Crystal record: Ga4AlBSb6 (Cm)

This crystal was modelled from Ga4AlBN6 (Cm; itself made from GaN by substitution) by replacing N by Sb.

Structure relaxed by PBEsol in the program VASP. Relaxed separately: the machine-learned potential MACE-MPA-0.

Computing times, on virtual CPUs of a shared server
Method | k-points | One run
PBEsol (VASP) | 6×6×3 | 4.4 min on 2 CPUs
MACE-MPA-0 | n/a | under 1 s on 1 CPU
One run is the wall time to compute the 12-atom cell from scratch, at fixed geometry with those k-points, plus any analysis of its bands, orbitals and charges, which differs between methods.

Method | Formation energy (eV/atom) | Volume per atom (Å³) | Bulk modulus (GPa)
PBEsol | 0.044 | 26.70 | n/a
MACE-MPA-0 | −0.015 | 27.74 | 54

It has no band gap in PBEsol.

At 0 K, MACE-MPA-0 finds no imaginary vibration in a supercell of 24 atoms. In PBEsol it is unstable against its elements.

The crystal is monoclinic (Cm). Its primitive cell in extended XYZ format, in Å:
12
Lattice="0 -4.2071 0 -7.8637 2.1036 0.0336 2.7027 0 -9.6949" pbc="T T T"
B -2.918 -2.104 -5.409
Sb -1.786 0 -4.837
Sb 0.966 -2.104 -7.378
Sb 0.296 -2.104 -1.54
Sb -4.972 -2.104 -4.289
Sb -3.245 -2.104 -7.682
Sb -3.441 0 -0.86
Al -1.163 0 -2.214
Ga 0.707 0 -5.866
Ga -5.231 0 -2.744
Ga -1.008 -2.104 -9.048
Ga -4.563 0 -8.542

Al has 4 Sb at 2.65 to 2.70 Å; Ga has 4 Sb at 2.59 to 2.70 Å; B has 4 Sb at 2.30 to 2.46 Å.